Cd4Sn3Pb (I-42m)

Cd4Sn3Pb was built from InSn (I-4m2; itself made from Sn by substitution) by replacing 25% of the Sn by Pb in an ordered pattern, then replacing In by Cd.

How was it computed?
The DFT code relaxed the cell in PBEsol, with the DFT code's soft PAW datasets, plane waves to 420 eV, Gaussian smearing of 0.1 eV. A copy was also relaxed with the machine-learned potential MACE-MPA-0.

Computing times, on virtual CPUs of a shared Intel Xeon (Granite Rapids) server
Method | k-points | One run
PBEsol | 8×8×8 | 4.4 min on 1 CPU
r2SCAN+SOC | 8×8×8 | 7.7 min on 4 CPUs
MACE-MPA-0 | n/a | under 1 s on 1 CPU
One run is the wall time to compute the 8-atom cell from scratch, at fixed geometry with those k-points, plus any analysis of its bands, orbitals and charges, which differs between methods.

A machine-learned potential finds that this structure, once disturbed, distorts and gains at least 60 meV per atom. The density of states is a broadened average over interpolated bands, and can be 20% or more from the value at the Fermi level itself.

Where are the atoms?
The crystal is tetragonal (I-42m). Its primitive cell in POSCAR format:
Cd4Sn3Pb
1.0
0 5.7929 3.0688
0 -5.7929 3.0688
5.7929 0 -3.0688
Cd Pb Sn
4 1 3
Direct
0.8906 0.8906 0.9954
0.8594 0.3548 0.5
0.3952 0.3952 0.0046
0.3548 0.8594 0.5
0.375 0.375 0.5
0.125 0.625 0
0.875 0.875 0.5
0.625 0.125 0

What does the calculation predict?
Method | Formation energy (eV/atom) | Volume per atom (Å³) | Density of states at E_F (states/eV per atom) | Highest phonon at Γ (cm⁻¹)
PBEsol | 0.118 | 25.75 | 0.56 | 153
MACE-MPA-0 | 0.102 | 27.71 | n/a | 125

It has no band gap in PBEsol.

What is known of its stability?
At 0 K, PBEsol finds a vibration that is very soft or unstable. In PBEsol it is unstable against its elements.